In5Ga3 (C2/m)

The starting structure is that of In (I4/mmm), with 3/8 of the In replaced by Ga in one ordered arrangement.

Structure relaxed by PBEsol in the program VASP.

Computing times, on virtual CPUs of a shared server
Method | k-points | One run
PBEsol (VASP) | 7×7×7 | 3.1 min on 4 CPUs
One run is the wall time to compute the 8-atom cell from scratch, at fixed geometry with those k-points, plus any analysis of its bands, orbitals and charges, which differs between methods.

A machine-learned potential finds that this structure, once disturbed, distorts and gains at least 14 meV per atom. The density of states is a broadened average over interpolated bands, and can be 20% or more from the value at the Fermi level itself.

data_In5Ga3
_symmetry_space_group_name_H-M 'C2/m'
_symmetry_Int_Tables_number 12
_cell_length_a 10.579
_cell_length_b 6.623
_cell_length_c 6.339
_cell_angle_alpha 90
_cell_angle_beta 124.47
_cell_angle_gamma 90
loop_
_atom_site_label
_atom_site_fract_x
_atom_site_fract_y
_atom_site_fract_z
Ga1 0.25 0.25 0
Ga2 0 0 0.5
In1 0 0.5 0.5
In2 0 0.5 0
In3 0.25 0.25 0.5
In4 0 0 0

Property | PBEsol
Formation energy (eV/atom) | 0.050
Volume per atom (Å³) | 22.89
Density of states at E_F (states/eV per atom) | 0.42

It has no band gap in PBEsol, and the states at the Fermi level are mainly In p, In s and Ga p.

The machine-learned potential SevenNet-0 relaxes the crystal into a higher symmetry, or very nearly so. In PBEsol it is unstable against its elements.